Computed properties of Ag10Au2AlIn3 (Pmmm)

This crystal was built from Pd5AuIn2 (I4/mmm) by replacing 25% of the In by Bi in an ordered pattern, then replacing Pd by Ag, then replacing Bi by Al.

The geometry is from r2SCAN (VASP, 450 eV cutoff) under symmetry constraints. Values from PBEsol (VASP) and the machine-learned potential MACE-MPA-0 follow a separate relaxation.

Computing times, on virtual CPUs of a shared Intel Xeon server
Method | k-points | One run
r2SCAN (VASP) | 5×5×4 | not given
r2SCAN (GPAW) | 5×5×4 | 25 min on 8 CPUs
PBEsol (VASP) | 5×5×4 | not given
MACE-MPA-0 | n/a | under 1 s on 1 CPU
One run is the wall time to compute the 16-atom cell from scratch, at fixed geometry with those k-points, plus any analysis of its bands, orbitals and charges, which differs between methods.

In a related crystal, the density of states within 0.4 eV of E_F still moved on a denser k-mesh. The density of states is a broadened average over interpolated bands, and can be 20% or more from the value at the Fermi level itself.

Property | r2SCAN | PBEsol | MACE-MPA-0
Formation energy (eV/atom) | −0.064 | −0.086 | −0.074
Volume per atom (Å³) | 17.96 | 17.38 | 18.53
Bulk modulus (GPa) | n/a | n/a | 80
Density of states within 0.4 eV of E_F (states/eV per atom) | 0.33 | 0.34 | n/a

It has no band gap in r2SCAN.

At 0 K, MACE-MPA-0 finds no imaginary vibration in a supercell of 64 atoms.

The crystal is orthorhombic (Pmmm). Its primitive cell in extended XYZ format, in Å:
16
Lattice="0 5.8506 0 5.8324 0 0 0 0 -8.4213" pbc="T T T"
Ag 0 0 0
Ag 2.916 2.925 -4.211
Ag 1.436 1.484 -6.359
Ag 4.396 4.367 -2.062
Ag 4.396 1.484 -6.359
Ag 1.436 4.367 -2.062
Ag 1.436 1.484 -2.062
Ag 4.396 4.367 -6.359
Ag 1.436 4.367 -6.359
Ag 4.396 1.484 -2.062
Al 0 2.925 0
In 2.916 0 -4.211
In 2.916 0 0
In 0 2.925 -4.211
Au 0 0 -4.211
Au 2.916 2.925 0